Relaxed structures: Ca4Ti3O10

Hydrostatic pressure was applied to Ca4Ti3O10. The atoms and the lattice relaxed at each pressure.

Ca4Ti3O10 (I4/mmm), unstable to distortion according to a learned potential, relaxed in PBEsol (VASP):
{"group": "I4/mmm", "cell": {"a": 3.84, "c": 27.067}, "sites": [["Ca", "4e", 0, 0, 0.297], ["Ca", "4e", 0, 0, 0.431], ["O", "4c", 0, 0.5, 0], ["O", "4e", 0, 0, 0.071], ["O", "4e", 0, 0, 0.2144], ["O", "8g", 0, 0.5, 0.1418], ["Ti", "2a", 0, 0, 0], ["Ti", "4e", 0, 0, 0.1437]]}

Ca4Ti3O10 (I4/mmm), at 5 GPa, relaxed in HSE06 (VASP):
{"group": "I4/mmm", "cell": {"a": 3.807, "c": 26.909}, "sites": [["Ca", "4e", 0, 0, 0.2967], ["Ca", "4e", 0, 0, 0.4307], ["O", "4c", 0, 0.5, 0], ["O", "4e", 0, 0, 0.0709], ["O", "4e", 0, 0, 0.2141], ["O", "8g", 0, 0.5, 0.1416], ["Ti", "2a", 0, 0, 0], ["Ti", "4e", 0, 0, 0.1434]]}

Ca4Ti3O10 (I4/mmm), at 5 GPa, relaxed in PBEsol (VASP):
{"group": "I4/mmm", "cell": {"a": 3.804, "c": 26.817}, "sites": [["Ca", "4e", 0, 0, 0.297], ["Ca", "4e", 0, 0, 0.4308], ["O", "4c", 0, 0.5, 0], ["O", "4e", 0, 0, 0.0711], ["O", "4e", 0, 0, 0.2148], ["O", "8g", 0, 0.5, 0.1417], ["Ti", "2a", 0, 0, 0], ["Ti", "4e", 0, 0, 0.1438]]}

Ca4Ti3O10 (I4/mmm), at 5 GPa, relaxed in r2SCAN (VASP):
{"group": "I4/mmm", "cell": {"a": 3.818, "c": 26.986}, "sites": [["Ca", "4e", 0, 0, 0.2968], ["Ca", "4e", 0, 0, 0.4307], ["O", "4c", 0, 0.5, 0], ["O", "4e", 0, 0, 0.071], ["O", "4e", 0, 0, 0.2143], ["O", "8g", 0, 0.5, 0.1415], ["Ti", "2a", 0, 0, 0], ["Ti", "4e", 0, 0, 0.1434]]}

Ca4Ti3O10 (I4/mmm), at 10 GPa, relaxed in HSE06 (VASP):
{"group": "I4/mmm", "cell": {"a": 3.776, "c": 26.692}, "sites": [["Ca", "4e", 0, 0, 0.2967], ["Ca", "4e", 0, 0, 0.4306], ["O", "4c", 0, 0.5, 0], ["O", "4e", 0, 0, 0.071], ["O", "4e", 0, 0, 0.2144], ["O", "8g", 0, 0.5, 0.1415], ["Ti", "2a", 0, 0, 0], ["Ti", "4e", 0, 0, 0.1435]]}

Ca4Ti3O10 (I4/mmm), at 10 GPa, relaxed in PBEsol (VASP):
{"group": "I4/mmm", "cell": {"a": 3.773, "c": 26.593}, "sites": [["Ca", "4e", 0, 0, 0.2971], ["Ca", "4e", 0, 0, 0.4307], ["O", "4c", 0, 0.5, 0], ["O", "4e", 0, 0, 0.0712], ["O", "4e", 0, 0, 0.2152], ["O", "8g", 0, 0.5, 0.1416], ["Ti", "2a", 0, 0, 0], ["Ti", "4e", 0, 0, 0.1439]]}

Ca4Ti3O10 (I4/mmm), at 10 GPa, relaxed in r2SCAN (VASP):
{"group": "I4/mmm", "cell": {"a": 3.787, "c": 26.766}, "sites": [["Ca", "4e", 0, 0, 0.2969], ["Ca", "4e", 0, 0, 0.4306], ["O", "4c", 0, 0.5, 0], ["O", "4e", 0, 0, 0.0711], ["O", "4e", 0, 0, 0.2147], ["O", "8g", 0, 0.5, 0.1414], ["Ti", "2a", 0, 0, 0], ["Ti", "4e", 0, 0, 0.1435]]}

Ca4Ti3O10 (I4/mmm), at 20 GPa, relaxed in HSE06 (VASP):
{"group": "I4/mmm", "cell": {"a": 3.724, "c": 26.312}, "sites": [["Ca", "4e", 0, 0, 0.2968], ["Ca", "4e", 0, 0, 0.4304], ["O", "4c", 0, 0.5, 0], ["O", "4e", 0, 0, 0.0712], ["O", "4e", 0, 0, 0.2151], ["O", "8g", 0, 0.5, 0.1413], ["Ti", "2a", 0, 0, 0], ["Ti", "4e", 0, 0, 0.1437]]}

Ca4Ti3O10 (I4/mmm), at 20 GPa, relaxed in PBEsol (VASP):
{"group": "I4/mmm", "cell": {"a": 3.719, "c": 26.202}, "sites": [["Ca", "4e", 0, 0, 0.2973], ["Ca", "4e", 0, 0, 0.4305], ["O", "4c", 0, 0.5, 0], ["O", "4e", 0, 0, 0.0714], ["O", "4e", 0, 0, 0.2158], ["O", "8g", 0, 0.5, 0.1414], ["Ti", "2a", 0, 0, 0], ["Ti", "4e", 0, 0, 0.1441]]}

Ca4Ti3O10 (I4/mmm), at 20 GPa, relaxed in r2SCAN (VASP):
{"group": "I4/mmm", "cell": {"a": 3.734, "c": 26.378}, "sites": [["Ca", "4e", 0, 0, 0.297], ["Ca", "4e", 0, 0, 0.4305], ["O", "4c", 0, 0.5, 0], ["O", "4e", 0, 0, 0.0712], ["O", "4e", 0, 0, 0.2153], ["O", "8g", 0, 0.5, 0.1412], ["Ti", "2a", 0, 0, 0], ["Ti", "4e", 0, 0, 0.1437]]}
